Relaxed structures: ThCu2P2

Films of ThCu2P2 with (11-20) faces were cut to different thicknesses. Each has the bulk's composition, and bare surfaces. The in-plane lattice was held at the bulk's, and all atoms relaxed.

ThCu2P2 (P-3m1), relaxed in HSE06:
{"group": "P-3m1", "cell": {"a": 4.033, "c": 6.473}, "sites": [["Cu", "2d", "1/3", "2/3", 0.3642], ["P", "2d", "1/3", "2/3", 0.7366], ["Th", "1a", 0, 0, 0]]}

The (11-20) surface of ThCu2P2 (P-3m1), 4.0 Å film, relaxed in HSE06:
10
Lattice="6.4735 0 0 0 6.9849 0 0 0 14.9824" pbc="T T F"
P 1.619 1.174 6.461
P 4.854 5.811 6.461
Th 0 3.492 6.645
Cu 3.984 0.949 6.88
Cu 2.489 6.036 6.88
Cu 2.489 2.544 8.103
Cu 3.984 4.441 8.103
Th 0 0 8.338
P 4.854 2.318 8.522
P 1.619 4.667 8.522

The (11-20) surface of ThCu2P2 (P-3m1), 4.0 Å film, relaxed in PBEsol:
10
Lattice="6.4208 0 0 0 6.8674 0 0 0 14.9824" pbc="T T F"
P 1.625 1.128 6.448
P 4.795 5.74 6.448
Th 0 3.434 6.619
Cu 3.96 0.936 6.924
Cu 2.461 5.931 6.924
Cu 2.461 2.497 8.058
Cu 3.96 4.37 8.058
Th 0 0 8.363
P 4.795 2.306 8.535
P 1.625 4.562 8.535

The (11-20) surface of ThCu2P2 (P-3m1), 4.0 Å film, relaxed in r2SCAN:
10
Lattice="6.4893 0 0 0 6.9429 0 0 0 14.9824" pbc="T T F"
P 1.644 1.148 6.463
P 4.845 5.795 6.463
Th 0 3.471 6.617
Cu 3.99 0.934 6.931
Cu 2.499 6.009 6.931
Cu 2.499 2.538 8.052
Cu 3.99 4.405 8.052
Th 0 0 8.366
P 4.845 2.323 8.519
P 1.644 4.62 8.519

The (11-20) surface of ThCu2P2 (P-3m1), 5.9 Å film, relaxed in HSE06:
15
Lattice="6.4735 0 0 0 6.9849 0 0 0 16.9649" pbc="T T F"
P 1.648 1.218 6.42
P 4.825 5.767 6.42
Th 0 3.492 6.514
Cu 3.956 0.971 6.883
Cu 2.518 6.014 6.883
Th 0 0 8.482
Cu 2.291 2.32 8.482
P 4.829 2.42 8.482
P 1.645 4.565 8.482
Cu 4.183 4.665 8.482
Cu 3.956 0.971 10.082
Cu 2.518 6.014 10.082
P 1.648 1.218 10.545
Th 0 3.492 10.451
P 4.825 5.767 10.545

The (11-20) surface of ThCu2P2 (P-3m1), 5.9 Å film, relaxed in PBEsol:
15
Lattice="6.4208 0 0 0 6.8674 0 0 0 16.9649" pbc="T T F"
P 1.676 1.177 6.435
P 4.745 5.691 6.435
Th 0 3.434 6.515
Cu 3.938 0.961 6.934
Cu 2.483 5.906 6.934
Th 0 0 8.482
Cu 2.275 2.252 8.482
P 4.76 2.407 8.482
P 1.661 4.46 8.482
Cu 4.145 4.615 8.482
Cu 3.938 0.961 10.031
Cu 2.483 5.906 10.031
Th 0 3.434 10.45
P 1.676 1.177 10.53
P 4.745 5.691 10.53

The (11-20) surface of ThCu2P2 (P-3m1), 5.9 Å film, relaxed in r2SCAN:
15
Lattice="6.4893 0 0 0 6.9429 0 0 0 16.9649" pbc="T T F"
P 1.692 1.199 6.433
P 4.797 5.744 6.433
Th 0 3.471 6.5
Cu 3.962 0.965 6.93
Cu 2.527 5.978 6.93
Th 0 0 8.482
Cu 2.314 2.305 8.482
P 4.822 2.418 8.482
P 1.668 4.525 8.482
Cu 4.175 4.638 8.482
Cu 3.962 0.965 10.035
Cu 2.527 5.978 10.035
P 1.692 1.199 10.532
Th 0 3.471 10.464
P 4.797 5.744 10.532

The (11-20) surface of ThCu2P2 (P-3m1), 7.9 Å film, relaxed in HSE06:
20
Lattice="6.4735 0 0 0 6.9849 0 0 0 18.9473" pbc="T T F"
P 1.668 1.239 6.423
P 4.805 5.746 6.423
Th 0 3.492 6.566
Cu 3.964 0.963 6.837
Cu 2.509 6.022 6.837
Th 0 0 8.35
Cu 2.337 2.334 8.471
P 4.796 2.367 8.45
P 1.677 4.618 8.45
Cu 4.136 4.65 8.471
P 1.677 1.126 10.497
Cu 4.136 1.158 10.476
Cu 2.337 5.827 10.476
P 4.796 5.859 10.497
Th 0 3.492 10.597
Cu 2.509 2.529 12.111
Cu 3.964 4.456 12.111
Th 0 0 12.381
P 4.805 2.254 12.525
P 1.668 4.731 12.525

The (11-20) surface of ThCu2P2 (P-3m1), 7.9 Å film, relaxed in PBEsol:
20
Lattice="6.4208 0 0 0 6.8674 0 0 0 18.9473" pbc="T T F"
P 1.694 1.202 6.448
P 4.727 5.665 6.448
Th 0 3.434 6.587
Cu 3.945 0.951 6.899
Cu 2.476 5.917 6.899
Th 0 0 8.384
Cu 2.302 2.263 8.493
P 4.718 2.35 8.48
P 1.703 4.518 8.48
Cu 4.119 4.605 8.493
P 1.703 1.084 10.468
Cu 4.119 1.171 10.454
Cu 2.302 5.696 10.454
P 4.718 5.783 10.468
Th 0 3.434 10.563
Cu 2.476 2.483 12.048
Cu 3.945 4.385 12.048
Th 0 0 12.36
P 4.727 2.232 12.499
P 1.694 4.636 12.499

The (11-20) surface of ThCu2P2 (P-3m1), 7.9 Å film, relaxed in r2SCAN:
20
Lattice="6.4893 0 0 0 6.9429 0 0 0 18.9473" pbc="T T F"
P 1.709 1.221 6.437
P 4.78 5.722 6.437
Th 0 3.471 6.559
Cu 3.97 0.953 6.889
Cu 2.519 5.99 6.889
Th 0 0 8.363
Cu 2.346 2.31 8.477
P 4.781 2.364 8.461
P 1.709 4.579 8.461
Cu 4.143 4.633 8.477
P 1.709 1.108 10.486
Cu 4.143 1.161 10.47
Cu 2.346 5.782 10.47
P 4.781 5.835 10.486
Th 0 3.471 10.584
Cu 2.519 2.518 12.058
Cu 3.97 4.425 12.058
Th 0 0 12.389
P 4.78 2.25 12.511
P 1.709 4.692 12.511
